LiN3 (R-3m)

This crystal was built from NaN3 (R3m) by replacing Na by Li.

We optimised the atoms and lattice with plane-wave r2SCAN in VASP, keeping the symmetry. We then ran the hybrid HSE06@PBE (GPAW) on the result. For comparison we relaxed it with PBEsol (VASP) and the machine-learned potential SevenNet-l3i5.

Computing times, on virtual CPUs of a shared Intel Xeon server
Method | k-points | One run
r2SCAN (VASP) | 9×9×9 | not given
PBEsol (VASP) | 9×9×9 | not given
mBJ (VASP) | 9×9×9 | not given
HSE06@PBE (GPAW) | 5×5×5 | 79 s on 2 CPUs
SevenNet-l3i5 | n/a | under 1 s on 1 CPU
One run is the wall time to compute the 4-atom cell from scratch, at fixed geometry with those k-points, plus any analysis of its bands, orbitals and charges, which differs between methods.

Band gap (eV): r2SCAN gives 4.02, HSE06@PBE gives 4.89, PBEsol gives 3.59
Formation energy (eV/atom): r2SCAN gives −0.218, PBEsol gives −0.240, SevenNet-l3i5 gives −0.194
Volume per atom (Å³): r2SCAN gives 10.79, PBEsol gives 10.85, SevenNet-l3i5 gives 11.55
Mean static permittivity: PBEsol gives 8.8
Harmonic-mean electron mass (m_e): r2SCAN gives 1.568, PBEsol gives 1.617
Mean electronic permittivity: PBEsol gives 2.83
Highest TO phonon at Γ (cm⁻¹): PBEsol gives 2277, SevenNet-l3i5 gives 2236

In r2SCAN the gap is indirect; the valence edge is mainly N p; the conduction edge is mainly N p. mBJ in the program VASP disagrees on the harmonic-mean electron mass, giving 2.529 m_e.

At 0 K, PBEsol finds it unstable against strain, though local-orbital PBEsol in the program CP2K finds no imaginary vibration at the zone centre.

The crystal is trigonal (R-3m). Its primitive cell in extended XYZ format, in Å:
4
Lattice="1.6169 2.8005 0 -1.6169 2.8005 0 0 -1.867 4.7655" pbc="T T T"
N 0 1.867 1.244
N 0 1.867 2.422
N 0 1.867 3.6
Li 0 0 0.039

Li has 6 N at 2.22 Å.